Crystal record: Tl3NSeS2 (Cm)

This crystal was modelled from Tl3AsSe3 (R3m) by replacing As by N, then replacing 66.7% of the Se by S in an ordered pattern.

PBE: plane-wave DFT (VASP), gave the structure
PET-MAD-S 1.6: machine-learned potential, relaxed for itself
r2SCAN: meta-GGA DFT (VASP), at the PBE geometry

Computing times, on virtual CPUs of a shared server
Method | k-points | One run
PBE (VASP) | 5×5×5 | 1.7 min on 1 CPU
r2SCAN (VASP) | 5×5×5 | 4.9 min on 1 CPU
PET-MAD-S 1.6 | n/a | under 1 s on 1 CPU
One run is the wall time to compute the 7-atom cell from scratch, at fixed geometry with those k-points, plus any analysis of its bands, orbitals and charges, which differs between methods.

Spin-orbit coupling is left out of the properties listed below, though the crystal holds Tl. The formation energy's elemental references include the S8 molecule. In r2SCAN, the conduction edge lies off the points of symmetry and was only roughly located, which at times puts the electron mass 10% or more off. In r2SCAN, the valence edge lies off the points of symmetry and was only roughly located, which at times puts the hole mass 10% or more off.

Property | Method and value
Band gap (eV) | PBE gives 0.26, r2SCAN gives 0.43
Formation energy (eV/atom) | PBE gives 0.086, PET-MAD-S 1.6 gives 0.023
Volume per atom (Å³) | PBE gives 26.52, PET-MAD-S 1.6 gives 24.75
Bulk modulus (GPa) | PET-MAD-S 1.6 gives 23
Harmonic-mean electron mass (m_e) | r2SCAN gives 0.547
Harmonic-mean hole mass (m_e) | r2SCAN gives 0.94

Local-orbital LDA in the program CP2K disagrees on the volume per atom, giving 22.34 Å³.

At 0 K, PET-MAD-S 1.6 finds no imaginary vibration in a supercell of 56 atoms. In PBE it is unstable against its elements.

Monoclinic, Cm (No. 8), with a = 6.929 Å, b = 9.698 Å, c = 6.195 Å, β = 116.9°
N 2a (0.762, 0, 0.747)
S 4b (0.398, 0.349, 0.746)
Se 2a (0.668, 0, 0.008)
Tl 4b (0.353, 0.194, 0.154), 2a (0.157, 0, 0.535)